Relaxed structures: BaCuBi

In BaCuBi at 1 GPa, every Bi atom was replaced by P, As or Sb. Each began in the structure of BaCuBi, and the atoms and the lattice relaxed at 1 GPa within its symmetry.

BaCuP (P63/mmc), at 1 GPa, relaxed in r2SCAN (VASP):
{"group": "P6_3/mmc", "cell": {"a": 4.171, "c": 9.148}, "sites": [["Ba", "2a", 0, 0, 0], ["Cu", "2c", "1/3", "2/3", 0.25], ["P", "2d", "1/3", "2/3", 0.75]]}

BaCuP (P63/mmc), at 1 GPa, relaxed in PBEsol (GPAW):
{"group": "P6_3/mmc", "cell": {"a": 4.122, "c": 9.117}, "sites": [["Ba", "2a", 0, 0, 0], ["Cu", "2c", "1/3", "2/3", 0.25], ["P", "2d", "1/3", "2/3", 0.75]]}

BaCuAs (P63/mmc), at 1 GPa, relaxed in r2SCAN (VASP):
{"group": "P6_3/mmc", "cell": {"a": 4.318, "c": 9.176}, "sites": [["As", "2d", "1/3", "2/3", 0.75], ["Ba", "2a", 0, 0, 0], ["Cu", "2c", "1/3", "2/3", 0.25]]}

BaCuAs (P63/mmc), at 1 GPa, relaxed in PBEsol (GPAW):
{"group": "P6_3/mmc", "cell": {"a": 4.277, "c": 9.107}, "sites": [["As", "2d", "1/3", "2/3", 0.75], ["Ba", "2a", 0, 0, 0], ["Cu", "2c", "1/3", "2/3", 0.25]]}

BaCuSb (P63/mmc), at 1 GPa, relaxed in r2SCAN (VASP) (doubtful):
{"group": "P6_3/mmc", "cell": {"a": 4.573, "c": 9.5}, "sites": [["Ba", "2a", 0, 0, 0], ["Cu", "2c", "1/3", "2/3", 0.25], ["Sb", "2d", "1/3", "2/3", 0.75]]}

BaCuSb (P63/mmc), at 1 GPa, relaxed in PBEsol (GPAW):
{"group": "P6_3/mmc", "cell": {"a": 4.52, "c": 9.369}, "sites": [["Ba", "2a", 0, 0, 0], ["Cu", "2c", "1/3", "2/3", 0.25], ["Sb", "2d", "1/3", "2/3", 0.75]]}
